Relaxed structures: TaWAu8

In TaWAu8, every Ta atom was replaced by Nb, Mo or Hf. Each began in the structure of TaWAu8, and the atoms and the lattice relaxed within its symmetry.

TaWAu8 (Cmmm), relaxed in OFR2 (VASP):
{"group": "Cmmm", "cell": {"a": 4.055, "b": 20.558, "c": 4.059}, "sites": [["Au", "4i", 0, 0.1984, 0], ["Au", "4i", 0, 0.4039, 0], ["Au", "4j", 0, 0.0959, 0.5], ["Au", "4j", 0, 0.3005, 0.5], ["Ta", "2c", 0, 0.5, 0.5], ["W", "2a", 0, 0, 0]]}

TaWAu8 (Cmmm), relaxed in HSE03 (our DFT code):
{"group": "Cmmm", "cell": {"a": 4.07, "b": 20.789, "c": 4.075}, "sites": [["Au", "4i", 0, 0.1983, 0], ["Au", "4i", 0, 0.4041, 0], ["Au", "4j", 0, 0.0957, 0.5], ["Au", "4j", 0, 0.3007, 0.5], ["Ta", "2c", 0, 0.5, 0.5], ["W", "2a", 0, 0, 0]]}

NbWAu8 (Cmmm), relaxed in PBEsol (our DFT code):
{"group": "Cmmm", "cell": {"a": 4.048, "b": 20.489, "c": 4.049}, "sites": [["Au", "4i", 0, 0.1988, 0], ["Au", "4i", 0, 0.4035, 0], ["Au", "4j", 0, 0.0964, 0.5], ["Au", "4j", 0, 0.3004, 0.5], ["Nb", "2c", 0, 0.5, 0.5], ["W", "2a", 0, 0, 0]]}

NbWAu8 (Cmmm), relaxed in HSE06 (our DFT code):
{"group": "Cmmm", "cell": {"a": 4.059, "b": 20.855, "c": 4.063}, "sites": [["Au", "4i", 0, 0.1984, 0], ["Au", "4i", 0, 0.4039, 0], ["Au", "4j", 0, 0.096, 0.5], ["Au", "4j", 0, 0.3007, 0.5], ["Nb", "2c", 0, 0.5, 0.5], ["W", "2a", 0, 0, 0]]}

NbWAu8 (Cmmm), relaxed in HSE03 (our DFT code):
{"group": "Cmmm", "cell": {"a": 4.064, "b": 20.855, "c": 4.067}, "sites": [["Au", "4i", 0, 0.1984, 0], ["Au", "4i", 0, 0.404, 0], ["Au", "4j", 0, 0.0959, 0.5], ["Au", "4j", 0, 0.3007, 0.5], ["Nb", "2c", 0, 0.5, 0.5], ["W", "2a", 0, 0, 0]]}

MoWAu8 (Cmmm), unstable to distortion according to a learned potential, relaxed in PBEsol (our DFT code):
{"group": "Cmmm", "cell": {"a": 4.005, "b": 20.653, "c": 4.006}, "sites": [["Au", "4i", 0, 0.1988, 0], ["Au", "4i", 0, 0.4046, 0], ["Au", "4j", 0, 0.0955, 0.5], ["Au", "4j", 0, 0.3014, 0.5], ["Mo", "2c", 0, 0.5, 0.5], ["W", "2a", 0, 0, 0]]}

MoWAu8 (Cmmm), unstable to distortion according to a learned potential, relaxed in HSE06 (our DFT code):
{"group": "Cmmm", "cell": {"a": 4.009, "b": 21.083, "c": 4.01}, "sites": [["Au", "4i", 0, 0.1985, 0], ["Au", "4i", 0, 0.4049, 0], ["Au", "4j", 0, 0.0951, 0.5], ["Au", "4j", 0, 0.3017, 0.5], ["Mo", "2c", 0, 0.5, 0.5], ["W", "2a", 0, 0, 0]]}

MoWAu8 (Cmmm), unstable to distortion according to a learned potential, relaxed in HSE03 (our DFT code):
{"group": "Cmmm", "cell": {"a": 4.014, "b": 21.078, "c": 4.015}, "sites": [["Au", "4i", 0, 0.1985, 0], ["Au", "4i", 0, 0.405, 0], ["Au", "4j", 0, 0.095, 0.5], ["Au", "4j", 0, 0.3017, 0.5], ["Mo", "2c", 0, 0.5, 0.5], ["W", "2a", 0, 0, 0]]}

HfWAu8 (Cmmm), relaxed in PBEsol (our DFT code):
{"group": "Cmmm", "cell": {"a": 4.136, "b": 19.971, "c": 4.138}, "sites": [["Au", "4i", 0, 0.1991, 0], ["Au", "4i", 0, 0.4023, 0], ["Au", "4j", 0, 0.0974, 0.5], ["Au", "4j", 0, 0.2994, 0.5], ["Hf", "2c", 0, 0.5, 0.5], ["W", "2a", 0, 0, 0]]}

HfWAu8 (Cmmm), relaxed in OFR2 (VASP):
{"group": "Cmmm", "cell": {"a": 4.145, "b": 20.031, "c": 4.145}, "sites": [["Au", "4i", 0, 0.1988, 0], ["Au", "4i", 0, 0.4027, 0], ["Au", "4j", 0, 0.0969, 0.5], ["Au", "4j", 0, 0.2994, 0.5], ["Hf", "2c", 0, 0.5, 0.5], ["W", "2a", 0, 0, 0]]}

HfWAu8 (Cmmm), relaxed in HSE06 (our DFT code):
{"group": "Cmmm", "cell": {"a": 4.174, "b": 20.152, "c": 4.18}, "sites": [["Au", "4i", 0, 0.1987, 0], ["Au", "4i", 0, 0.4025, 0], ["Au", "4j", 0, 0.0971, 0.5], ["Au", "4j", 0, 0.2994, 0.5], ["Hf", "2c", 0, 0.5, 0.5], ["W", "2a", 0, 0, 0]]}

HfWAu8 (Cmmm), relaxed in HSE03 (our DFT code):
{"group": "Cmmm", "cell": {"a": 4.176, "b": 20.175, "c": 4.182}, "sites": [["Au", "4i", 0, 0.1987, 0], ["Au", "4i", 0, 0.4026, 0], ["Au", "4j", 0, 0.0971, 0.5], ["Au", "4j", 0, 0.2994, 0.5], ["Hf", "2c", 0, 0.5, 0.5], ["W", "2a", 0, 0, 0]]}
